Relaxed structures: BiSb5Te9

Biaxial strain was applied to BiSb5Te9 in the (001) plane. Positive strain is tensile. Indices refer to the conventional cell of the ordered crystal (Cm). On the hexagonal axes of the simpler crystal in which Sb and Bi aren't told apart, (001) is of the type {0001}. The atoms and the rest of the lattice relaxed, so that the only stress is the imposed one.

BiSb5Te9 (Cm), relaxed in PBE+D3(BJ) (VASP):
{"group": "Cm", "cell": {"a": 22.309, "b": 4.29, "c": 11.141, "beta": 116.38}, "sites": [["Bi", "2a", 0.1, 0.5, 0.1992], ["Sb", "2a", 0.0675, 0, 0.8035], ["Sb", "2a", 0.2342, 0.5, 0.8012], ["Sb", "2a", 0.2664, 0, 0.1961], ["Sb", "2a", 0.4001, 0, 0.8025], ["Sb", "2a", 0.4314, 0.5, 0.1962], ["Te", "2a", 0.0234, 0.5, 0.3709], ["Te", "2a", 0.1401, 0, 0.6304], ["Te", "2a", 0.1673, 0.5, 0.9977], ["Te", "2a", 0.1977, 0, 0.3747], ["Te", "2a", 0.3078, 0.5, 0.6314], ["Te", "2a", 0.3328, 0, 0.9991], ["Te", "2a", 0.3594, 0.5, 0.3675], ["Te", "2a", 0.4734, 0, 0.6329], ["Te", "2a", 0.4984, 0.5, 0.9969]]}

BiSb5Te9 (Cm), -2.4% biaxial strain in the (001) plane, relaxed in PBE+D3(BJ) (VASP):
{"group": "Cm", "cell": {"a": 21.774, "b": 4.187, "c": 11.322, "beta": 115.25}, "sites": [["Bi", "2a", 0.4001, 0, 0.8011], ["Sb", "2a", 0.0686, 0, 0.8047], ["Sb", "2a", 0.0997, 0.5, 0.1969], ["Sb", "2a", 0.234, 0.5, 0.8047], ["Sb", "2a", 0.2656, 0, 0.1981], ["Sb", "2a", 0.4323, 0.5, 0.1958], ["Te", "2a", 0.0016, 0, 0.0035], ["Te", "2a", 0.0264, 0.5, 0.3665], ["Te", "2a", 0.1409, 0, 0.6339], ["Te", "2a", 0.167, 0.5, 0.0005], ["Te", "2a", 0.1922, 0, 0.3683], ["Te", "2a", 0.3024, 0.5, 0.6253], ["Te", "2a", 0.3328, 0, 0.0025], ["Te", "2a", 0.3596, 0.5, 0.3689], ["Te", "2a", 0.4767, 0, 0.6295]]}

BiSb5Te9 (Cm), -1.2% biaxial strain in the (001) plane, relaxed in PBE+D3(BJ) (VASP):
{"group": "Cm", "cell": {"a": 22.041, "b": 4.239, "c": 11.235, "beta": 115.8}, "sites": [["Bi", "2a", 0.4, 0, 0.8011], ["Sb", "2a", 0.0686, 0, 0.8044], ["Sb", "2a", 0.0998, 0.5, 0.197], ["Sb", "2a", 0.2339, 0.5, 0.8045], ["Sb", "2a", 0.2657, 0, 0.1982], ["Sb", "2a", 0.4324, 0.5, 0.196], ["Te", "2a", 0.0016, 0, 0.0033], ["Te", "2a", 0.0264, 0.5, 0.3665], ["Te", "2a", 0.1408, 0, 0.6335], ["Te", "2a", 0.1671, 0.5, 0.0007], ["Te", "2a", 0.1922, 0, 0.3681], ["Te", "2a", 0.3024, 0.5, 0.6256], ["Te", "2a", 0.3327, 0, 0.0024], ["Te", "2a", 0.3596, 0.5, 0.3689], ["Te", "2a", 0.4767, 0, 0.6296]]}

BiSb5Te9 (Cm), +1.2% biaxial strain in the (001) plane, relaxed in PBE+D3(BJ) (VASP):
{"group": "Cm", "cell": {"a": 22.577, "b": 4.342, "c": 11.052, "beta": 116.96}, "sites": [["Bi", "2a", 0.1001, 0.5, 0.1995], ["Sb", "2a", 0.0673, 0, 0.803], ["Sb", "2a", 0.2341, 0.5, 0.8008], ["Sb", "2a", 0.2666, 0, 0.1965], ["Sb", "2a", 0.4, 0, 0.8021], ["Sb", "2a", 0.4315, 0.5, 0.1967], ["Te", "2a", 0.0235, 0.5, 0.3712], ["Te", "2a", 0.14, 0, 0.6299], ["Te", "2a", 0.1674, 0.5, 0.9978], ["Te", "2a", 0.1977, 0, 0.3747], ["Te", "2a", 0.3078, 0.5, 0.6312], ["Te", "2a", 0.3328, 0, 0.9989], ["Te", "2a", 0.3596, 0.5, 0.3681], ["Te", "2a", 0.4732, 0, 0.6326], ["Te", "2a", 0.4985, 0.5, 0.9971]]}

BiSb5Te9 (Cm), +2.4% biaxial strain in the (001) plane, relaxed in PBE+D3(BJ) (VASP):
{"group": "Cm", "cell": {"a": 22.845, "b": 4.393, "c": 10.966, "beta": 117.54}, "sites": [["Bi", "2a", 0.3998, 0, 0.8003], ["Sb", "2a", 0.0684, 0, 0.8027], ["Sb", "2a", 0.1001, 0.5, 0.1983], ["Sb", "2a", 0.2333, 0.5, 0.8032], ["Sb", "2a", 0.266, 0, 0.1996], ["Sb", "2a", 0.4328, 0.5, 0.1974], ["Te", "2a", 0.0014, 0, 0.0026], ["Te", "2a", 0.0269, 0.5, 0.3678], ["Te", "2a", 0.1403, 0, 0.6313], ["Te", "2a", 0.1673, 0.5, 0.0013], ["Te", "2a", 0.1922, 0, 0.369], ["Te", "2a", 0.3022, 0.5, 0.6253], ["Te", "2a", 0.3326, 0, 0.0022], ["Te", "2a", 0.3601, 0.5, 0.3705], ["Te", "2a", 0.4764, 0, 0.6286]]}

BiSb5Te9 (Cm), +2.4% biaxial strain in the (001) plane, other dimensions held, relaxed in PBE+D3(BJ) (VASP):
{"group": "Cm", "cell": {"a": 22.845, "b": 4.393, "c": 11.194, "beta": 116.92}, "sites": [["Bi", "2a", 0.4003, 0, 0.8023], ["Sb", "2a", 0.0691, 0, 0.8054], ["Sb", "2a", 0.0994, 0.5, 0.196], ["Sb", "2a", 0.234, 0.5, 0.8059], ["Sb", "2a", 0.2654, 0, 0.1969], ["Sb", "2a", 0.4322, 0.5, 0.1947], ["Te", "2a", 0.0013, 0, 0.0026], ["Te", "2a", 0.0255, 0.5, 0.3621], ["Te", "2a", 0.1417, 0, 0.6377], ["Te", "2a", 0.1672, 0.5, 0.0014], ["Te", "2a", 0.1911, 0, 0.3635], ["Te", "2a", 0.3032, 0.5, 0.6307], ["Te", "2a", 0.3328, 0, 0.0021], ["Te", "2a", 0.3587, 0.5, 0.3643], ["Te", "2a", 0.4779, 0, 0.6344]]}
